Relaxed structures: ZrIrAs

One point defect at a time was put into ZrIrAs: Zr-on-As antisite; Zr vacancy (16-fold site); As interstitial. The perfect cell has 24 atoms. Its lattice was held, and the atoms relaxed.

ZrIrAs (Imm2), relaxed in PBEsol (VASP):
{"group": "Imm2", "cell": {"a": 4.131, "b": 6.816, "c": 7.251}, "sites": [["As", "4d", 0, 0.2625, 0.3041], ["Ir", "4d", 0, 0.2019, 0.6337], ["Zr", "2a", 0, 0, 0.9997], ["Zr", "2b", 0, 0.5, 0.9262]]}

A neutral Zr-on-As antisite in ZrIrAs (Imm2), 24-atom cell, relaxed in r2SCAN (VASP):
24
Lattice="-4.1428 -6.9549 0 -4.1428 6.9549 0 -4.1428 0 -7.2504" pbc="T T T"
Zr -8.286 -6.914 -7.245
Ir -10.361 1.898 -6.307
Ir -6.21 1.898 -6.307
Ir -10.298 -2.289 -6.229
Ir -6.273 -2.289 -6.229
As -4.143 -1.708 -5.134
Zr -8.286 -4.328 -4.967
As -8.286 -1.578 -5.041
As -8.286 1.823 -5.05
Zr -10.427 0.053 -4.181
Zr -6.144 0.053 -4.181
Zr -5.851 -3.418 -3.56
Zr -6.577 3.537 -3.56
Ir -8.286 -1.577 -2.672
Ir -8.286 1.232 -2.665
Ir -4.143 1.427 -2.682
Ir -4.143 -1.372 -2.645
As -6.218 1.602 -1.472
As -2.068 1.602 -1.472
As -6.243 -1.668 -1.342
As -2.043 -1.668 -1.342
Zr -4.143 -3.536 -0.659
Zr -4.143 3.417 -0.54
Zr -4.143 -0.11 -0.026

A neutral Zr-on-As antisite in ZrIrAs (Imm2), 24-atom cell, relaxed in PBEsol (VASP):
24
Lattice="-4.1312 -6.8163 0 -4.1312 6.8163 0 -4.1312 0 -7.2509" pbc="T T T"
Zr -8.262 -6.808 -7.244
Ir -10.326 1.869 -6.305
Ir -6.199 1.869 -6.305
Ir -10.275 -2.223 -6.234
Ir -6.25 -2.223 -6.234
As -4.131 -1.715 -5.118
As -8.262 -1.519 -5.054
Zr -8.262 -4.237 -4.98
As -8.262 1.797 -5.043
Zr -10.405 0.047 -4.181
Zr -6.12 0.047 -4.181
Zr -5.851 -3.361 -3.555
Zr -6.543 3.456 -3.555
Ir -8.262 -1.582 -2.688
Ir -8.262 1.193 -2.674
Ir -4.131 1.435 -2.683
Ir -4.131 -1.325 -2.646
As -6.208 1.538 -1.46
As -2.054 1.538 -1.46
As -6.225 -1.611 -1.347
As -2.038 -1.611 -1.347
Zr -4.131 -3.459 -0.661
Zr -4.131 3.348 -0.521
Zr -4.131 -0.095 -0.041

A neutral Zr vacancy (16-fold site) in ZrIrAs (Imm2), 24-atom cell, relaxed in r2SCAN (VASP):
{"group": "Fmm2", "cell": {"a": 8.286, "b": 13.91, "c": 14.501}, "sites": [["As", "8c", 0, 0.1182, 0.8477], ["As", "8c", 0, 0.1221, 0.3512], ["As", "16e", 0.2428, 0.1222, 0.0968], ["Ir", "8c", 0, 0.1484, 0.1867], ["Ir", "8c", 0, 0.1505, 0.6802], ["Ir", "16e", 0.247, 0.0997, 0.4312], ["Zr", "4a", 0, 0, 0.5406], ["Zr", "8b", 0.25, 0.25, 0.2843], ["Zr", "8c", 0, 0.2429, 0.0034], ["Zr", "8d", 0.2414, 0, 0.7503]]}

A neutral Zr vacancy (16-fold site) in ZrIrAs (Imm2), 24-atom cell, relaxed in PBEsol (VASP):
{"group": "Fmm2", "cell": {"a": 8.262, "b": 13.633, "c": 14.502}, "sites": [["As", "8c", 0, 0.1174, 0.8478], ["As", "8c", 0, 0.12, 0.3508], ["As", "16e", 0.244, 0.1253, 0.0965], ["Ir", "8c", 0, 0.1423, 0.1867], ["Ir", "8c", 0, 0.1537, 0.6804], ["Ir", "16e", 0.2471, 0.0997, 0.4318], ["Zr", "4a", 0, 0, 0.5419], ["Zr", "8b", 0.25, 0.25, 0.2842], ["Zr", "8c", 0, 0.2441, 0.0022], ["Zr", "8d", 0.2347, 0, 0.7505]]}

A neutral As interstitial in ZrIrAs (Imm2), 24-atom cell, relaxed in r2SCAN (VASP):
{"group": "Fmm2", "cell": {"a": 8.286, "b": 13.91, "c": 14.501}, "sites": [["As", "4a", 0, 0, 0.2356], ["As", "8c", 0, 0.1236, 0.8504], ["As", "8c", 0, 0.1374, 0.3556], ["As", "16e", 0.246, 0.1338, 0.5947], ["Ir", "8c", 0, 0.1488, 0.6813], ["Ir", "8c", 0, 0.1589, 0.1778], ["Ir", "16e", 0.2484, 0.1002, 0.432], ["Zr", "4a", 0, 0, 0.0346], ["Zr", "4a", 0, 0, 0.5312], ["Zr", "8b", 0.25, 0.25, 0.2858], ["Zr", "8c", 0, 0.2448, 0.0021], ["Zr", "8d", 0.199, 0, 0.7524]]}

A neutral As interstitial in ZrIrAs (Imm2), 24-atom cell, relaxed in PBEsol (VASP):
{"group": "Fmm2", "cell": {"a": 8.262, "b": 13.633, "c": 14.502}, "sites": [["As", "4a", 0, 0, 0.2397], ["As", "8c", 0, 0.1225, 0.85], ["As", "8c", 0, 0.1388, 0.3563], ["As", "16e", 0.2466, 0.1347, 0.5944], ["Ir", "8c", 0, 0.1486, 0.6806], ["Ir", "8c", 0, 0.1583, 0.1782], ["Ir", "16e", 0.2489, 0.1006, 0.4318], ["Zr", "4a", 0, 0, 0.0351], ["Zr", "4a", 0, 0, 0.5306], ["Zr", "8b", 0.25, 0.25, 0.2854], ["Zr", "8c", 0, 0.2445, 0.0025], ["Zr", "8d", 0.1996, 0, 0.7509]]}
